Relaxed structures: TaVN2

In TaVN2, every V atom was replaced by Ti, Zr or Nb. Each began in the structure of TaVN2, and the atoms and the lattice relaxed within its symmetry.

TaNbN2 (P-6), held on the lattice of TaVN2, relaxed in PBEsol (VASP):
{"group": "P-6", "cell": {"a": 5.04, "c": 5.633}, "sites": [["N", "6l", 0.0006, 0.3968, 0.2505], ["Nb", "1e", "2/3", "1/3", 0], ["Nb", "2g", 0, 0, 0.2508], ["Ta", "1c", "1/3", "2/3", 0], ["Ta", "1d", "1/3", "2/3", 0.5], ["Ta", "1f", "2/3", "1/3", 0.5]]}
